Relaxed structures: Ti3Cu3O

In Ti3Cu3O, one O atom in 4 was replaced by F or S. All runs used one cell of 28 atoms, in which the atoms and the lattice relaxed.

Ti3Cu3O (Fd-3m), relaxed in r2SCAN:
{"group": "Fd-3m", "origin": 2, "cell": {"a": 11.154}, "sites": [["Cu", "16c", 0, 0, 0], ["Cu", "32e", 0.0408, 0.0408, 0.2092], ["O", "16d", 0, 0, 0.5], ["Ti", "48f", 0.0621, 0.375, 0.875]]}

Ti3Cu3O (Fd-3m), relaxed in PBEsol:
{"group": "Fd-3m", "origin": 2, "cell": {"a": 11.087}, "sites": [["Cu", "16c", 0, 0, 0], ["Cu", "32e", 0.0406, 0.0406, 0.2094], ["O", "16d", 0, 0, 0.5], ["Ti", "48f", 0.0616, 0.375, 0.875]]}

Ti3Cu3O (Fd-3m), relaxed in r2SCAN+rVV10:
{"group": "Fd-3m", "origin": 2, "cell": {"a": 11.118}, "sites": [["Cu", "16c", 0, 0, 0], ["Cu", "32e", 0.0409, 0.0409, 0.2091], ["O", "16d", 0, 0, 0.5], ["Ti", "48f", 0.0627, 0.375, 0.875]]}

Ti3Cu3O (Fd-3m), relaxed in HSE06:
{"group": "Fd-3m", "origin": 2, "cell": {"a": 11.201}, "sites": [["Cu", "16c", 0, 0, 0], ["Cu", "32e", 0.0402, 0.0402, 0.2098], ["O", "16d", 0, 0, 0.5], ["Ti", "48f", 0.0569, 0.375, 0.875]]}

F substituting for O in Ti3Cu3O (Fd-3m), 1 in 4, relaxed in r2SCAN:
{"group": "R-3m", "cell": {"a": 7.908, "c": 19.4}, "sites": [["Cu", "3a", 0, 0, 0], ["Cu", "6c", 0, 0, 0.2092], ["Cu", "9d", 0, 0.5, 0.5], ["Cu", "18h", 0.1067, 0.5533, 0.764], ["F", "3b", 0, 0, 0.5], ["O", "9e", 0, 0.5, 0], ["Ti", "18h", 0.0652, 0.5326, 0.1035], ["Ti", "18h", 0.0825, 0.5413, 0.3538]]}

F substituting for O in Ti3Cu3O (Fd-3m), 1 in 4, relaxed in PBEsol:
{"group": "R-3m", "cell": {"a": 7.862, "c": 19.278}, "sites": [["Cu", "3a", 0, 0, 0], ["Cu", "6c", 0, 0, 0.2091], ["Cu", "9d", 0, 0.5, 0.5], ["Cu", "18h", 0.1061, 0.5531, 0.7638], ["F", "3b", 0, 0, 0.5], ["O", "9e", 0, 0.5, 0], ["Ti", "18h", 0.0651, 0.5326, 0.1034], ["Ti", "18h", 0.0852, 0.5426, 0.3533]]}

F substituting for O in Ti3Cu3O (Fd-3m), 1 in 4, relaxed in r2SCAN+rVV10:
{"group": "R-3m", "cell": {"a": 7.883, "c": 19.335}, "sites": [["Cu", "3a", 0, 0, 0], ["Cu", "6c", 0, 0, 0.2092], ["Cu", "9d", 0, 0.5, 0.5], ["Cu", "18h", 0.1069, 0.5534, 0.764], ["F", "3b", 0, 0, 0.5], ["O", "9e", 0, 0.5, 0], ["Ti", "18h", 0.0652, 0.5326, 0.1038], ["Ti", "18h", 0.0819, 0.5409, 0.3539]]}

F substituting for O in Ti3Cu3O (Fd-3m), 1 in 4, relaxed in HSE06:
{"group": "R-3m", "cell": {"a": 7.915, "c": 19.68}, "sites": [["Cu", "3a", 0, 0, 0], ["Cu", "6c", 0, 0, 0.21], ["Cu", "9d", 0, 0.5, 0.5], ["Cu", "18h", 0.1059, 0.5529, 0.7635], ["F", "3b", 0, 0, 0.5], ["O", "9e", 0, 0.5, 0], ["Ti", "18h", 0.0778, 0.5389, 0.1], ["Ti", "18h", 0.0919, 0.5459, 0.3518]]}

S substituting for O in Ti3Cu3O (Fd-3m), 1 in 4, relaxed in r2SCAN:
{"group": "R-3m", "cell": {"a": 7.923, "c": 19.861}, "sites": [["Cu", "3a", 0, 0, 0], ["Cu", "6c", 0, 0, 0.2102], ["Cu", "9d", 0, 0.5, 0.5], ["Cu", "18h", 0.1107, 0.5554, 0.7633], ["O", "9e", 0, 0.5, 0], ["S", "3b", 0, 0, 0.5], ["Ti", "18h", 0.0586, 0.5293, 0.1017], ["Ti", "18h", 0.0826, 0.5413, 0.3516]]}

S substituting for O in Ti3Cu3O (Fd-3m), 1 in 4, relaxed in PBEsol:
{"group": "R-3m", "cell": {"a": 7.877, "c": 19.72}, "sites": [["Cu", "3a", 0, 0, 0], ["Cu", "6c", 0, 0, 0.2106], ["Cu", "9d", 0, 0.5, 0.5], ["Cu", "18h", 0.1104, 0.5552, 0.7633], ["O", "9e", 0, 0.5, 0], ["S", "3b", 0, 0, 0.5], ["Ti", "18h", 0.0583, 0.5291, 0.1017], ["Ti", "18h", 0.0838, 0.5419, 0.3511]]}

S substituting for O in Ti3Cu3O (Fd-3m), 1 in 4, relaxed in r2SCAN+rVV10:
{"group": "R-3m", "cell": {"a": 7.901, "c": 19.78}, "sites": [["Cu", "3a", 0, 0, 0], ["Cu", "6c", 0, 0, 0.2101], ["Cu", "9d", 0, 0.5, 0.5], ["Cu", "18h", 0.1108, 0.5554, 0.7633], ["O", "9e", 0, 0.5, 0], ["S", "3b", 0, 0, 0.5], ["Ti", "18h", 0.0578, 0.5289, 0.1019], ["Ti", "18h", 0.082, 0.541, 0.3517]]}

S substituting for O in Ti3Cu3O (Fd-3m), 1 in 4, relaxed in HSE06:
{"group": "R-3m", "cell": {"a": 7.911, "c": 20.216}, "sites": [["Cu", "3a", 0, 0, 0], ["Cu", "6c", 0, 0, 0.2113], ["Cu", "9d", 0, 0.5, 0.5], ["Cu", "18h", 0.1096, 0.5548, 0.7624], ["O", "9e", 0, 0.5, 0], ["S", "3b", 0, 0, 0.5], ["Ti", "18h", 0.0682, 0.5341, 0.0989], ["Ti", "18h", 0.0914, 0.5457, 0.3497]]}
